CdGa2SiO6 (P-6m2)

CdGa2SiO6 was derived from CdIn2SiO6 (P-6m2; itself made from InGaO3 by substitution) by replacing In by Ga.

VASP relaxed the cell in PBEsol, with PBE PAW potentials (O, Si, Ga_d, Cd), a 520 eV cutoff, Gaussian smearing of 0.1 eV. A copy was also relaxed with the machine-learned potential SevenNet-l3i5.

Computing times, on virtual CPUs of a shared server
Method | k-points | One run
PBEsol (VASP) | 11×11×3 | 85 s on 1 CPU
r2SCAN+D3(BJ) (VASP) | 11×11×3 | 5.1 min on 1 CPU
SevenNet-l3i5 | n/a | under 1 s on 1 CPU
One run is the wall time to compute the 10-atom cell from scratch, at fixed geometry with those k-points, plus any analysis of its bands, orbitals and charges, which differs between methods.

A machine-learned potential finds that this structure, once disturbed, distorts and gains at least 260 meV per atom. The density of states is a broadened average over interpolated bands, and can be 20% or more from the value at the Fermi level itself.

The crystal is hexagonal (P-6m2). Its primitive cell in extended XYZ format, in Å:
10
Lattice="3.2904 0 0 -1.6452 2.8496 0 0 0 12.4105" pbc="T T T"
O 0 1.9 2.678
O 1.645 0.95 7.879
O 1.645 0.95 4.532
O 0 1.9 9.733
O 0 0 0
O 0 0 6.205
Si 1.645 0.95 6.205
Cd 0 1.9 0
Ga 0 0 3.31
Ga 0 0 9.1

Property | PBEsol | SevenNet-l3i5
Formation energy (eV/atom) | −1.573 | −1.483
Volume per atom (Å³) | 11.64 | 12.36
Density of states at E_F (states/eV per atom) | 0.06 | n/a

It has no band gap in PBEsol, and the states at the Fermi level are mainly O p and Cd d.

At 0 K, SevenNet-l3i5 finds it unstable against strain.